Relaxed structures: Pb4S2SeTe

In Pb4S2SeTe, every Pb atom was replaced by Mg or Zn. Each began in the structure of Pb4S2SeTe, and the atoms and the lattice relaxed within its symmetry.

Pb4S2SeTe (P4mm), relaxed in SCAN (VASP):
{"group": "P4mm", "cell": {"a": 4.34, "c": 12.596}, "sites": [["Pb", "1a", 0, 0, 0.0086], ["Pb", "1a", 0, 0, 0.4808], ["Pb", "1b", 0.5, 0.5, 0.2474], ["Pb", "1b", 0.5, 0.5, 0.7197], ["S", "1a", 0, 0, 0.2623], ["S", "1b", 0.5, 0.5, 0.4984], ["Se", "1b", 0.5, 0.5, 0.019], ["Te", "1a", 0, 0, 0.7637]]}

Pb4S2SeTe (P4mm), relaxed in SCAN+rVV10 (VASP):
{"group": "P4mm", "cell": {"a": 4.329, "c": 12.462}, "sites": [["Pb", "1a", 0, 0, 0.0092], ["Pb", "1a", 0, 0, 0.4833], ["Pb", "1b", 0.5, 0.5, 0.2471], ["Pb", "1b", 0.5, 0.5, 0.7235], ["S", "1a", 0, 0, 0.2607], ["S", "1b", 0.5, 0.5, 0.4995], ["Se", "1b", 0.5, 0.5, 0.0153], ["Te", "1a", 0, 0, 0.7614]]}

Pb4S2SeTe (P4mm), relaxed in AM05 (SIESTA):
{"group": "P4mm", "cell": {"a": 4.355, "c": 12.43}, "sites": [["Pb", "1a", 0, 0, 0.0133], ["Pb", "1a", 0, 0, 0.4866], ["Pb", "1b", 0.5, 0.5, 0.2492], ["Pb", "1b", 0.5, 0.5, 0.7274], ["S", "1a", 0, 0, 0.2569], ["S", "1b", 0.5, 0.5, 0.4975], ["Se", "1b", 0.5, 0.5, 0.0107], ["Te", "1a", 0, 0, 0.7585]]}

Mg4S2SeTe (P4mm), relaxed in SCAN (VASP):
{"group": "P4mm", "cell": {"a": 3.859, "c": 11.127}, "sites": [["Mg", "1a", 0, 0, 0.0295], ["Mg", "1a", 0, 0, 0.4832], ["Mg", "1b", 0.5, 0.5, 0.2555], ["Mg", "1b", 0.5, 0.5, 0.711], ["S", "1a", 0, 0, 0.2604], ["S", "1b", 0.5, 0.5, 0.4868], ["Se", "1b", 0.5, 0.5, 0.0197], ["Te", "1a", 0, 0, 0.7539]]}

Mg4S2SeTe (P4mm), relaxed in SCAN+rVV10 (VASP):
{"group": "P4mm", "cell": {"a": 3.854, "c": 11.074}, "sites": [["Mg", "1a", 0, 0, 0.0285], ["Mg", "1a", 0, 0, 0.4838], ["Mg", "1b", 0.5, 0.5, 0.2553], ["Mg", "1b", 0.5, 0.5, 0.7125], ["S", "1a", 0, 0, 0.2603], ["S", "1b", 0.5, 0.5, 0.4873], ["Se", "1b", 0.5, 0.5, 0.0182], ["Te", "1a", 0, 0, 0.7541]]}

Mg4S2SeTe (P4mm), relaxed in AM05 (SIESTA):
{"group": "P4mm", "cell": {"a": 3.902, "c": 11.04}, "sites": [["Mg", "1a", 0, 0, 0.0254], ["Mg", "1a", 0, 0, 0.486], ["Mg", "1b", 0.5, 0.5, 0.2543], ["Mg", "1b", 0.5, 0.5, 0.7217], ["S", "1a", 0, 0, 0.2579], ["S", "1b", 0.5, 0.5, 0.4892], ["Se", "1b", 0.5, 0.5, 0.0115], ["Te", "1a", 0, 0, 0.754]]}

Zn4S2SeTe (P4mm), unstable to distortion according to a learned potential, relaxed in PBEsol (VASP):
{"group": "P4mm", "cell": {"a": 3.562, "c": 12.25}, "sites": [["S", "1a", 0, 0, 0.2786], ["S", "1b", 0.5, 0.5, 0.5082], ["Se", "1b", 0.5, 0.5, 0.0403], ["Te", "1a", 0, 0, 0.7753], ["Zn", "1a", 0, 0, 0.4666], ["Zn", "1a", 0, 0, 0.9958], ["Zn", "1b", 0.5, 0.5, 0.2404], ["Zn", "1b", 0.5, 0.5, 0.6948]]}

Zn4S2SeTe (P4mm), unstable to distortion according to a learned potential, relaxed in SCAN (VASP):
{"group": "P4mm", "cell": {"a": 3.575, "c": 12.37}, "sites": [["S", "1a", 0, 0, 0.2799], ["S", "1b", 0.5, 0.5, 0.5113], ["Se", "1b", 0.5, 0.5, 0.0405], ["Te", "1a", 0, 0, 0.7747], ["Zn", "1a", 0, 0, 0.4661], ["Zn", "1a", 0, 0, 0.9922], ["Zn", "1b", 0.5, 0.5, 0.2383], ["Zn", "1b", 0.5, 0.5, 0.6969]]}

Zn4S2SeTe (P4mm), unstable to distortion according to a learned potential, relaxed in AM05 (SIESTA):
{"group": "P4mm", "cell": {"a": 3.61, "c": 12.172}, "sites": [["S", "1a", 0, 0, 0.2759], ["S", "1b", 0.5, 0.5, 0.5037], ["Se", "1b", 0.5, 0.5, 0.0407], ["Te", "1a", 0, 0, 0.7748], ["Zn", "1a", 0, 0, 0.0002], ["Zn", "1a", 0, 0, 0.4665], ["Zn", "1b", 0.5, 0.5, 0.2446], ["Zn", "1b", 0.5, 0.5, 0.6938]]}
